Relaxed structures: Zn4S3Se

Biaxial strain was applied to Zn4S3Se in the (0001) plane. Positive strain is tensile. The atoms and the rest of the lattice relaxed, so that the only stress is the imposed one.

Zn4S3Se (P3m1), relaxed in PBE (VASP):
{"group": "P3m1", "cell": {"a": 3.9, "c": 25.524}, "sites": [["S", "1a", 0, 0, 0.3494], ["S", "1a", 0, 0, 0.7161], ["S", "1b", "1/3", "2/3", 0.0939], ["S", "1b", "1/3", "2/3", 0.5939], ["S", "1c", "2/3", "1/3", 0.4716], ["S", "1c", "2/3", "1/3", 0.8388], ["Se", "1a", 0, 0, 0.9655], ["Se", "1c", "2/3", "1/3", 0.2206], ["Zn", "1a", 0, 0, 0.2571], ["Zn", "1a", 0, 0, 0.6236], ["Zn", "1a", 0, 0, 0.8683], ["Zn", "1b", "1/3", "2/3", 0.0017], ["Zn", "1b", "1/3", "2/3", 0.5013], ["Zn", "1c", "2/3", "1/3", 0.1235], ["Zn", "1c", "2/3", "1/3", 0.3791], ["Zn", "1c", "2/3", "1/3", 0.7461]]}

Zn4S3Se (P3m1), -2% biaxial strain in the (0001) plane, relaxed in PBE (VASP):
{"group": "P3m1", "cell": {"a": 3.822, "c": 25.831}, "sites": [["S", "1a", 0, 0, 0.3487], ["S", "1a", 0, 0, 0.7154], ["S", "1b", "1/3", "2/3", 0.0933], ["S", "1b", "1/3", "2/3", 0.5932], ["S", "1c", "2/3", "1/3", 0.4709], ["S", "1c", "2/3", "1/3", 0.838], ["Se", "1a", 0, 0, 0.9647], ["Se", "1c", "2/3", "1/3", 0.2199], ["Zn", "1a", 0, 0, 0.2579], ["Zn", "1a", 0, 0, 0.6243], ["Zn", "1a", 0, 0, 0.8689], ["Zn", "1b", "1/3", "2/3", 0.0025], ["Zn", "1b", "1/3", "2/3", 0.502], ["Zn", "1c", "2/3", "1/3", 0.1242], ["Zn", "1c", "2/3", "1/3", 0.3798], ["Zn", "1c", "2/3", "1/3", 0.7467]]}

Zn4S3Se (P3m1), -1% biaxial strain in the (0001) plane, relaxed in PBE (VASP):
{"group": "P3m1", "cell": {"a": 3.861, "c": 25.676}, "sites": [["S", "1a", 0, 0, 0.349], ["S", "1a", 0, 0, 0.7158], ["S", "1b", "1/3", "2/3", 0.0936], ["S", "1b", "1/3", "2/3", 0.5936], ["S", "1c", "2/3", "1/3", 0.4713], ["S", "1c", "2/3", "1/3", 0.8384], ["Se", "1a", 0, 0, 0.9651], ["Se", "1c", "2/3", "1/3", 0.2203], ["Zn", "1a", 0, 0, 0.2575], ["Zn", "1a", 0, 0, 0.624], ["Zn", "1a", 0, 0, 0.8686], ["Zn", "1b", "1/3", "2/3", 0.0021], ["Zn", "1b", "1/3", "2/3", 0.5017], ["Zn", "1c", "2/3", "1/3", 0.1238], ["Zn", "1c", "2/3", "1/3", 0.3794], ["Zn", "1c", "2/3", "1/3", 0.7464]]}

Zn4S3Se (P3m1), +1% biaxial strain in the (0001) plane, relaxed in PBE (VASP):
{"group": "P3m1", "cell": {"a": 3.939, "c": 25.376}, "sites": [["S", "1a", 0, 0, 0.3497], ["S", "1a", 0, 0, 0.7164], ["S", "1b", "1/3", "2/3", 0.0942], ["S", "1b", "1/3", "2/3", 0.5941], ["S", "1c", "2/3", "1/3", 0.4719], ["S", "1c", "2/3", "1/3", 0.8391], ["Se", "1a", 0, 0, 0.9659], ["Se", "1c", "2/3", "1/3", 0.221], ["Zn", "1a", 0, 0, 0.2567], ["Zn", "1a", 0, 0, 0.6233], ["Zn", "1a", 0, 0, 0.868], ["Zn", "1b", "1/3", "2/3", 0.0014], ["Zn", "1b", "1/3", "2/3", 0.501], ["Zn", "1c", "2/3", "1/3", 0.1232], ["Zn", "1c", "2/3", "1/3", 0.3788], ["Zn", "1c", "2/3", "1/3", 0.7458]]}

Zn4S3Se (P3m1), +2% biaxial strain in the (0001) plane, relaxed in PBE (VASP):
{"group": "P3m1", "cell": {"a": 3.978, "c": 25.229}, "sites": [["S", "1a", 0, 0, 0.3499], ["S", "1a", 0, 0, 0.7167], ["S", "1b", "1/3", "2/3", 0.0944], ["S", "1b", "1/3", "2/3", 0.5944], ["S", "1c", "2/3", "1/3", 0.4722], ["S", "1c", "2/3", "1/3", 0.8394], ["Se", "1a", 0, 0, 0.9662], ["Se", "1c", "2/3", "1/3", 0.2213], ["Zn", "1a", 0, 0, 0.2563], ["Zn", "1a", 0, 0, 0.623], ["Zn", "1a", 0, 0, 0.8678], ["Zn", "1b", "1/3", "2/3", 0.001], ["Zn", "1b", "1/3", "2/3", 0.5008], ["Zn", "1c", "2/3", "1/3", 0.1229], ["Zn", "1c", "2/3", "1/3", 0.3785], ["Zn", "1c", "2/3", "1/3", 0.7456]]}

Zn4S3Se (P3m1), +2% biaxial strain in the (0001) plane, other dimensions held, relaxed in PBE (VASP):
{"group": "P3m1", "cell": {"a": 3.978, "c": 25.525}, "sites": [["S", "1a", 0, 0, 0.3496], ["S", "1a", 0, 0, 0.7165], ["S", "1b", "1/3", "2/3", 0.0941], ["S", "1b", "1/3", "2/3", 0.5942], ["S", "1c", "2/3", "1/3", 0.4719], ["S", "1c", "2/3", "1/3", 0.8392], ["Se", "1a", 0, 0, 0.966], ["Se", "1c", "2/3", "1/3", 0.2211], ["Zn", "1a", 0, 0, 0.2565], ["Zn", "1a", 0, 0, 0.6233], ["Zn", "1a", 0, 0, 0.8681], ["Zn", "1b", "1/3", "2/3", 0.0012], ["Zn", "1b", "1/3", "2/3", 0.501], ["Zn", "1c", "2/3", "1/3", 0.1231], ["Zn", "1c", "2/3", "1/3", 0.3787], ["Zn", "1c", "2/3", "1/3", 0.7458]]}
